Monoclinic Sc2InAl2N5 from first principles

The starting structure is that of ScN (Fm-3m), with 1/5 of the Sc replaced by In and 2/5 of the Sc replaced by Al in one ordered arrangement.

How was it computed?
The DFT code relaxed the cell in PBE, with the DFT code's soft PAW datasets, plane waves to 420 eV, Gaussian smearing of 0.02 eV. That geometry also served for the hybrid PBE0. A copy was also relaxed with the machine-learned potential PET-OMAD-S+D3(BJ).

Computing times, on virtual CPUs of a shared Intel Xeon (Granite Rapids) server
Method | k-points | One run
PBE | 9×9×9 | 4.6 min on 1 CPU
r2SCAN+D3(BJ) | 9×9×9 | 4 min on 1 CPU
PBE0 | 5×5×5 | 3.8 min on 2 CPUs
PET-OMAD-S+D3(BJ) | n/a | under 1 s on 1 CPU
One run is the wall time to compute the 10-atom cell from scratch, at fixed geometry with those k-points, plus any analysis of its bands, orbitals and charges, which differs between methods.

The PBE0 k-mesh misses a band edge, which was reached by a step of 0.08 eV along the PBE bands.

Where are the atoms?
data_Sc2InAl2N5
_symmetry_space_group_name_H-M 'Cm'
_symmetry_Int_Tables_number 8
_cell_length_a 10.25
_cell_length_b 3.085
_cell_length_c 7.661
_cell_angle_alpha 90
_cell_angle_beta 117.71
_cell_angle_gamma 90
loop_
_atom_site_label
_atom_site_fract_x
_atom_site_fract_y
_atom_site_fract_z
N1 0.1999 0 0.2838
N2 0.7867 0 0.7143
N3 0.3909 0 0.0965
N4 0.986 0 0.47
N5 0.6153 0 0.9048
Al1 0.2171 0 0.8307
Al2 0.8011 0 0.1981
Sc1 0.0036 0 0.0016
Sc2 0.5988 0 0.401
In1 0.4006 0 0.5992

What does the calculation predict?
Property | PBE | PBE0 | PET-OMAD-S+D3(BJ)
Band gap (eV) | 1.66 | 3.60 | n/a
Formation energy (eV/atom) | −1.048 | n/a | −1.371
Volume per atom (Å³) | 10.72 | n/a | 10.11
Bulk modulus (GPa) | n/a | n/a | 203

In PBE the gap is indirect; the valence edge is mainly N p; the conduction edge is mainly Sc d.

What is known of its stability?
At 0 K, PET-OMAD-S+D3(BJ) finds no imaginary vibration in a supercell of 40 atoms.